Relaxed structures: Ge4SSe3

In a sheet of Ge4SSe3, one Ge atom in 16 (site 3 of 4) was replaced by B or Ga. All runs used one cell of 32 atoms, in which the atoms and the in-plane lattice relaxed.

A sheet of Ge4SSe3, relaxed in PBEsol:
32
Lattice="-7.7935 8.1244 0 -7.7935 -8.1244 0 0 0 15.8046" pbc="T T F"
Se -6.819 -5.931 6.626
Se -10.716 -1.877 6.596
Se -6.819 -1.877 6.596
Se -2.923 -1.877 6.596
Se -10.716 2.193 6.626
Se -6.819 2.193 6.626
Se -2.923 2.193 6.626
Se -6.819 6.247 6.596
Ge -12.664 0.396 6.718
Ge -8.768 0.396 6.718
Ge -4.871 0.396 6.718
Ge -0.974 0.396 6.718
Ge -8.768 -3.663 6.768
Ge -4.871 -3.663 6.768
Ge -8.768 4.461 6.768
Ge -4.871 4.461 6.768
Ge -6.819 -5.696 9.113
Ge -10.716 -1.508 9.065
Ge -6.819 -1.508 9.065
Ge -2.923 -1.508 9.065
S -12.664 0.134 9.059
S -8.768 0.134 9.059
S -4.871 0.134 9.059
S -0.974 0.134 9.059
Ge -10.716 2.429 9.113
Ge -6.819 2.429 9.113
Ge -2.923 2.429 9.113
Ge -6.819 6.616 9.065
Se -8.768 -3.9 9.25
Se -4.871 -3.9 9.25
Se -8.768 4.225 9.25
Se -4.871 4.225 9.25

B substituting for Ge (site 3 of 4) in a sheet of Ge4SSe3, 1 in 16, spin-polarized, relaxed in PBEsol:
32
Lattice="-7.617 8.3632 0 -7.617 -8.3632 0 0 0 15.8046" pbc="T T F"
Se -10.482 -1.907 6.628
Se -2.848 -1.907 6.628
Se -6.665 -1.792 6.633
Se -10.567 2.21 6.63
Se -2.763 2.21 6.63
Ge -8.493 -3.69 6.714
Ge -4.837 -3.69 6.714
Ge -8.597 0.457 6.719
Ge -4.733 0.457 6.719
Se -6.665 2.264 6.654
Se -6.665 6.295 6.685
Se -6.665 -6.142 6.818
Ge -12.42 0.316 6.784
Ge -0.91 0.316 6.784
Ge -8.629 4.558 6.788
Ge -4.701 4.558 6.788
B -6.665 -4.941 8.381
Ge -10.469 -1.562 9.107
Ge -2.861 -1.562 9.107
Ge -6.665 -1.404 9.099
S -12.356 -0.001 9.116
S -0.974 -0.001 9.116
S -8.618 0.205 9.073
S -4.712 0.205 9.073
Ge -10.556 2.389 9.096
Ge -2.773 2.389 9.096
Ge -6.665 2.514 9.14
Ge -6.665 6.698 9.144
Se -8.329 -4.19 9.196
Se -5.001 -4.19 9.196
Se -8.661 4.261 9.263
Se -4.669 4.261 9.263

Ga substituting for Ge (site 3 of 4) in a sheet of Ge4SSe3, 1 in 16, spin-polarized, relaxed in PBEsol:
32
Lattice="-7.7845 8.056 0 -7.7845 -8.056 0 0 0 15.8046" pbc="T T F"
Se -6.811 -5.885 6.475
Se -10.712 -1.861 6.607
Se -6.811 -1.878 6.597
Se -2.911 -1.861 6.607
Se -10.718 2.19 6.623
Se -6.811 2.173 6.641
Se -2.905 2.19 6.623
Se -6.811 6.228 6.597
Ge -12.679 0.394 6.699
Ge -8.75 0.368 6.73
Ge -4.873 0.368 6.73
Ge -0.943 0.394 6.699
Ge -8.779 -3.671 6.786
Ge -4.844 -3.671 6.786
Ge -8.756 4.412 6.789
Ge -4.867 4.412 6.789
Ga -6.811 -5.653 8.974
Ge -10.701 -1.51 9.076
Ge -6.811 -1.542 9.066
Ge -2.922 -1.51 9.076
S -8.761 0.123 9.066
S -4.862 0.123 9.066
S -12.729 0.239 9.065
S -0.894 0.239 9.065
Ge -10.699 2.393 9.115
Ge -6.811 2.399 9.129
Ge -2.924 2.393 9.115
Ge -6.811 6.603 9.071
Se -8.765 -3.875 9.296
Se -4.858 -3.875 9.296
Se -8.752 4.192 9.266
Se -4.871 4.192 9.266
